Relaxed structures: PdNiSi2

A uniaxial stress strained PdNiSi2 along [001]. Positive strain is tensile. Indices refer to the conventional cell of the ordered crystal (Pmn21). The atoms and the rest of the lattice relaxed, so that the only stress is the imposed one.

PdNiSi2 (Pmn21), -1% uniaxial strain along [001], relaxed in PBEsol:
{"group": "Pmn2_1", "cell": {"a": 3.42, "b": 5.359, "c": 5.766}, "sites": [["Ni", "2a", 0, 0.256, 0.6922], ["Pd", "2a", 0, 0.7613, 0.816], ["Si", "2a", 0, 0.4306, 0.0779], ["Si", "2a", 0, 0.918, 0.4139]]}

PdNiSi2 (Pmn21), -0.5% uniaxial strain along [001], relaxed in PBEsol:
{"group": "Pmn2_1", "cell": {"a": 3.405, "b": 5.362, "c": 5.796}, "sites": [["Ni", "2a", 0, 0.2559, 0.6923], ["Pd", "2a", 0, 0.7612, 0.8156], ["Si", "2a", 0, 0.4311, 0.0769], ["Si", "2a", 0, 0.9181, 0.4151]]}

PdNiSi2 (Pmn21), +0.5% uniaxial strain along [001], relaxed in PBEsol:
{"group": "Pmn2_1", "cell": {"a": 3.378, "b": 5.364, "c": 5.854}, "sites": [["Ni", "2a", 0, 0.2558, 0.6926], ["Pd", "2a", 0, 0.7609, 0.8148], ["Si", "2a", 0, 0.432, 0.0752], ["Si", "2a", 0, 0.9182, 0.4174]]}

PdNiSi2 (Pmn21), +1% uniaxial strain along [001], relaxed in PBEsol:
{"group": "Pmn2_1", "cell": {"a": 3.366, "b": 5.364, "c": 5.883}, "sites": [["Ni", "2a", 0, 0.2557, 0.6928], ["Pd", "2a", 0, 0.7607, 0.8144], ["Si", "2a", 0, 0.4324, 0.0744], ["Si", "2a", 0, 0.9183, 0.4184]]}

PdNiSi2 (Pmn21), +1% uniaxial strain along [001], other dimensions held, relaxed in PBEsol:
{"group": "Pmn2_1", "cell": {"a": 3.391, "b": 5.364, "c": 5.883}, "sites": [["Ni", "2a", 0, 0.2554, 0.693], ["Pd", "2a", 0, 0.7604, 0.8142], ["Si", "2a", 0, 0.4324, 0.0753], ["Si", "2a", 0, 0.9187, 0.4175]]}
